Relaxed structures: BaSrBi

Biaxial strain was applied to BaSrBi in the (100) plane. Positive strain is tensile. Indices refer to the conventional cell of the ordered crystal (Imm2). On the tetragonal axes of the simpler crystal in which Sr and Ba aren't told apart, (100) is of the type {100}. The atoms and the rest of the lattice relaxed, so that the only stress is the imposed one.

BaSrBi (Imm2), -1.2% biaxial strain in the (100) plane, relaxed in PBE (GPAW):
{"group": "Imm2", "cell": {"a": 5.228, "b": 5.292, "c": 18.466}, "sites": [["Ba", "2a", 0, 0, 0.3212], ["Ba", "2b", 0, 0.5, 0.5004], ["Bi", "2a", 0, 0, 0.1341], ["Bi", "2a", 0, 0, 0.8643], ["Sr", "2a", 0, 0, 0.6772], ["Sr", "2b", 0, 0.5, 0.0028]]}

BaSrBi (Imm2), -2.4% biaxial strain in the (100) plane, relaxed in PBE (GPAW):
{"group": "Imm2", "cell": {"a": 5.164, "b": 5.327, "c": 18.241}, "sites": [["Ba", "2a", 0, 0, 0.5003], ["Ba", "2b", 0, 0.5, 0.3216], ["Bi", "2b", 0, 0.5, 0.1343], ["Bi", "2b", 0, 0.5, 0.8639], ["Sr", "2a", 0, 0, 0.0027], ["Sr", "2b", 0, 0.5, 0.6771]]}

BaSrBi (Imm2), -3.6% biaxial strain in the (100) plane, relaxed in PBE (GPAW):
{"group": "Imm2", "cell": {"a": 5.101, "b": 5.364, "c": 18.017}, "sites": [["Ba", "2a", 0, 0, 0.5003], ["Ba", "2b", 0, 0.5, 0.3222], ["Bi", "2b", 0, 0.5, 0.1346], ["Bi", "2b", 0, 0.5, 0.8635], ["Sr", "2a", 0, 0, 0.0027], ["Sr", "2b", 0, 0.5, 0.6768]]}

BaSrBi (Imm2), -3.6% biaxial strain in the (100) plane, other dimensions held, relaxed in PBE (GPAW):
{"group": "Imm2", "cell": {"a": 5.101, "b": 5.257, "c": 18.017}, "sites": [["Ba", "2a", 0, 0, 0.5002], ["Ba", "2b", 0, 0.5, 0.3221], ["Bi", "2b", 0, 0.5, 0.1347], ["Bi", "2b", 0, 0.5, 0.8636], ["Sr", "2a", 0, 0, 0.0025], ["Sr", "2b", 0, 0.5, 0.6769]]}
